Computed properties of RbHTe (P21/m)

RbHTe was derived from CsHSe (P21/m) by replacing Se by Te, then replacing Cs by Rb.

Our DFT code relaxed the cell in HSE06, with our DFT code's soft PAW datasets, plane waves to 420 eV, Gaussian smearing of 0.02 eV. A copy was also relaxed with r2SCAN (our DFT code) and the machine-learned potential SevenNet-0.

Computing times, on virtual CPUs of a shared AMD EPYC server
Method | k-points | One run
HSE06 (our DFT code) | 5×4×3 | 37 s on 2 CPUs
HSE06 (VASP) | 3×3×2 | not given
r2SCAN (our DFT code) | 5×4×3 | 30 s on 1 CPU
r2SCAN+D3(BJ)-ATM (our DFT code) | 5×4×3 | 19 s on 1 CPU
TM (VASP) | 5×4×3 | not given
r2SCANh (VASP) | 3×2×2 | not given
SevenNet-0 | n/a | under 1 s on 1 CPU
One run is the wall time to compute the 6-atom cell from scratch, at fixed geometry with those k-points, plus any analysis of its bands, orbitals and charges, which differs between methods. Semilocal runs correct the energies, forces and stresses of HSE06 (VASP) for a coarse k-mesh, and a single run's time leaves them out.

Spin-orbit coupling is left out of the properties listed below, though the crystal holds Te.

The crystal is monoclinic (P21/m). Its primitive cell in JSON:
{"lattice_angstrom": [[5.0322, 0.0, -0.0566], [0.0, 5.7329, 0.0], [-1.5655, 0.0, 7.4666]], "species": ["H", "H", "Te", "Te", "Rb", "Rb"], "fractional": [[0.5279, 0.25, 0.892], [0.4721, 0.75, 0.108], [0.2343, 0.25, 0.7411], [0.7657, 0.75, 0.2589], [0.2583, 0.25, 0.2477], [0.7417, 0.75, 0.7523]]}

At 0 K, r2SCAN+D3(BJ)-ATM in our DFT code finds no imaginary vibration at the zone centre, though SevenNet-0 finds almost no stiffness against one strain.

Property | HSE06 | r2SCAN | SevenNet-0
Band gap (eV) | 3.32 | 2.98 | n/a
Formation energy (eV/atom) | −0.603 | −0.652 | −0.505
Volume per atom (Å³) | 35.82 | 35.00 | 35.24
Harmonic-mean electron mass (m_e) | 0.349 | n/a | n/a

In HSE06 the gap is direct; the valence edge is mainly Te p; the conduction edge is mainly Te s. r2SCAN+D3(BJ)-ATM in our DFT code disagrees on the harmonic-mean electron mass, giving 0.683 m_e. TM in the program VASP disagrees on the harmonic-mean electron mass, giving 0.646 m_e.